Computed properties of ZrCoH2 (Cmmm)

This crystal was derived from TiFeH2 (P2/m) by replacing Ti by Zr, then replacing Fe by Co.

How was it computed?
Structure relaxed by PBEsol in the program GPAW. Relaxed separately: the machine-learned potential PET-OMat-S.

Computing times, on virtual CPUs of a shared server
Method | k-points | One run
PBEsol (GPAW) | 8×13×8 | 2 min on 4 CPUs
TPSS (VASP) | 8×13×8 | not given
PET-OMat-S | n/a | under 1 s on 1 CPU
One run is the wall time to compute the 8-atom cell from scratch, at fixed geometry with those k-points, plus any analysis of its bands, orbitals and charges, which differs between methods.

A machine-learned potential finds that this structure, once disturbed, distorts and gains at least 52 meV per atom. The density of states is a broadened average over interpolated bands, and can be 20% or more from the value at the Fermi level itself. The properties listed below are for a state with no moment on Co.

What does the calculation predict?
Method | Formation energy (eV/atom) | Volume per atom (Å³) | Bulk modulus (GPa) | Density of states at E_F (states/eV per atom)
PBEsol | −0.404 | 8.46 | n/a | 0.48
PET-OMat-S | −0.309 | 8.81 | 153 | n/a

It has no band gap in PBEsol, and the states at the Fermi level are mainly Co d and Zr d.

What is known of its stability?
At 0 K, PET-OMat-S finds it unstable, with imaginary vibration at the zone centre (down to 470i cm⁻¹).

Where are the atoms?
data_ZrCoH2
_symmetry_space_group_name_H-M 'Cmmm'
_symmetry_Int_Tables_number 65
_cell_length_a 6.374
_cell_length_b 7.419
_cell_length_c 2.864
_cell_angle_alpha 90
_cell_angle_beta 90
_cell_angle_gamma 90
loop_
_atom_site_label
_atom_site_fract_x
_atom_site_fract_y
_atom_site_fract_z
H1 0.25 0.25 0
H2 0 0.5 0
H3 0 0 0.5
Zr1 0 0.2817 0.5
Co1 0.2016 0 0